Crystal record: W2MoGe3Si3 (Cm)

The starting structure is that of WSi2 (I4/mmm), with 1/3 of the W replaced by Mo and 1/2 of the Si replaced by Ge in one ordered arrangement.

Method
We optimised the atoms and lattice with plane-wave PBEsol in GPAW, keeping the symmetry. We then ran LAK (VASP) on the result. For comparison we relaxed it with the machine-learned potential SevenNet-0.

Computing times, on virtual CPUs of a shared server
Method | k-points | One run
PBEsol (GPAW) | 8×8×5 | 3.6 min on 2 CPUs
LAK (VASP) | 8×8×5 | not given
SevenNet-0 | n/a | under 1 s on 1 CPU
One run is the wall time to compute the 9-atom cell from scratch, at fixed geometry with those k-points, plus any analysis of its bands, orbitals and charges, which differs between methods.

The density of states is a broadened average over interpolated bands, and can be 20% or more from the value at the Fermi level itself.

Structure
{"space_group": "Cm (No. 8)", "abc_angstrom": [8, 4.602, 7.983], "angles": [90, 120.04, 90], "sites": [["Si", "2a", 0.3357, 0, 0.9964], ["Si", "2a", 0.6705, 0, 0.6655], ["Si", "2a", 0.9977, 0, 0.6704], ["Ge", "2a", 0.6647, 0, 0.998], ["Ge", "2a", 0.003, 0, 0.3373], ["Ge", "2a", 0.3315, 0, 0.3324], ["Mo", "2a", 0.6662, 0, 0.3356], ["W", "2a", 0.9986, 0, 0.9961], ["W", "2a", 0.3321, 0, 0.6683]]}

Properties
Property | PBEsol | SevenNet-0 | LAK
Formation energy (eV/atom) | −0.286 | −0.254 | n/a
Volume per atom (Å³) | 14.14 | 14.54 | n/a
Bulk modulus (GPa) | n/a | 180 | n/a
Density of states at E_F (states/eV per atom) | 0.15 | n/a | 0.08

It has no band gap in PBEsol, and the states at the Fermi level are mainly W d and Mo d. Local-orbital PBE in the program CP2K disagrees on the formation energy, giving −0.129 eV/atom.

Stability
At 0 K, SevenNet-0 finds no imaginary vibration in a supercell of 72 atoms.